Relaxed structures: LaSc2O4

In LaSc2O4, every Sc atom was replaced by Y, In or Lu. Each began in the structure of LaSc2O4, and the atoms and the lattice relaxed within its symmetry.

LaSc2O4 (Cmcm), relaxed in PBEsol:
{"group": "Cmcm", "cell": {"a": 3.198, "b": 10.381, "c": 10.498}, "sites": [["La", "4c", 0, 0.1167, 0.75], ["O", "4a", 0, 0, 0], ["O", "4c", 0, 0.4423, 0.75], ["O", "8f", 0, 0.2678, 0.1083], ["Sc", "8f", 0, 0.3688, 0.5661]]}

LaSc2O4 (Cmcm), relaxed in HSE06:
{"group": "Cmcm", "cell": {"a": 3.203, "b": 10.471, "c": 10.554}, "sites": [["La", "4c", 0, 0.1168, 0.75], ["O", "4a", 0, 0, 0], ["O", "4c", 0, 0.4427, 0.75], ["O", "8f", 0, 0.2677, 0.1071], ["Sc", "8f", 0, 0.368, 0.5671]]}

LaY2O4 (Cmcm), relaxed in PBEsol:
{"group": "Cmcm", "cell": {"a": 3.33, "b": 11.13, "c": 10.922}, "sites": [["La", "4c", 0, 0.1201, 0.75], ["O", "4a", 0, 0, 0], ["O", "4c", 0, 0.4628, 0.75], ["O", "8f", 0, 0.2711, 0.1129], ["Y", "8f", 0, 0.3696, 0.5704]]}

LaY2O4 (Cmcm), relaxed in HSE06:
{"group": "Cmcm", "cell": {"a": 3.34, "b": 11.191, "c": 10.999}, "sites": [["La", "4c", 0, 0.1202, 0.75], ["O", "4a", 0, 0, 0], ["O", "4c", 0, 0.4621, 0.75], ["O", "8f", 0, 0.2708, 0.112], ["Y", "8f", 0, 0.3694, 0.5709]]}

LaIn2O4 (Cmcm), unstable to distortion according to a learned potential, relaxed in PBEsol:
{"group": "Cmcm", "cell": {"a": 3.389, "b": 10.834, "c": 10.815}, "sites": [["In", "8f", 0, 0.3707, 0.5663], ["La", "4c", 0, 0.1153, 0.75], ["O", "4a", 0, 0, 0], ["O", "4c", 0, 0.4611, 0.75], ["O", "8f", 0, 0.274, 0.1158]]}

LaIn2O4 (Cmcm), unstable to distortion according to a learned potential, relaxed in HSE06:
{"group": "Cmcm", "cell": {"a": 3.4, "b": 10.828, "c": 10.854}, "sites": [["In", "8f", 0, 0.3714, 0.5651], ["La", "4c", 0, 0.1144, 0.75], ["O", "4a", 0, 0, 0], ["O", "4c", 0, 0.4603, 0.75], ["O", "8f", 0, 0.2716, 0.115]]}

LaLu2O4 (Cmcm), relaxed in PBEsol:
{"group": "Cmcm", "cell": {"a": 3.286, "b": 10.883, "c": 10.811}, "sites": [["La", "4c", 0, 0.1191, 0.75], ["Lu", "8f", 0, 0.3688, 0.5697], ["O", "4a", 0, 0, 0], ["O", "4c", 0, 0.455, 0.75], ["O", "8f", 0, 0.2679, 0.1108]]}

LaLu2O4 (Cmcm), relaxed in HSE06:
{"group": "Cmcm", "cell": {"a": 3.3, "b": 10.995, "c": 10.913}, "sites": [["La", "4c", 0, 0.1191, 0.75], ["Lu", "8f", 0, 0.3683, 0.5707], ["O", "4a", 0, 0, 0], ["O", "4c", 0, 0.4552, 0.75], ["O", "8f", 0, 0.2676, 0.1097]]}

LaY2O4 (Cmcm), held on the lattice of LaSc2O4, relaxed in r2SCAN:
{"group": "Cmcm", "cell": {"a": 3.219, "b": 10.463, "c": 10.584}, "sites": [["La", "4c", 0, 0.1189, 0.75], ["O", "4a", 0, 0, 0], ["O", "4c", 0, 0.4566, 0.75], ["O", "8f", 0, 0.2731, 0.1151], ["Y", "8f", 0, 0.3691, 0.57]]}

LaY2O4 (Cmcm), held on the lattice of LaSc2O4, relaxed in PBEsol:
{"group": "Cmcm", "cell": {"a": 3.198, "b": 10.381, "c": 10.498}, "sites": [["La", "4c", 0, 0.1188, 0.75], ["O", "4a", 0, 0, 0], ["O", "4c", 0, 0.457, 0.75], ["O", "8f", 0, 0.2735, 0.1159], ["Y", "8f", 0, 0.369, 0.5697]]}

LaY2O4 (Cmcm), held on the lattice of LaSc2O4, relaxed in HSE06:
{"group": "Cmcm", "cell": {"a": 3.204, "b": 10.469, "c": 10.554}, "sites": [["La", "4c", 0, 0.119, 0.75], ["O", "4a", 0, 0, 0], ["O", "4c", 0, 0.4569, 0.75], ["O", "8f", 0, 0.2732, 0.1151], ["Y", "8f", 0, 0.369, 0.5701]]}
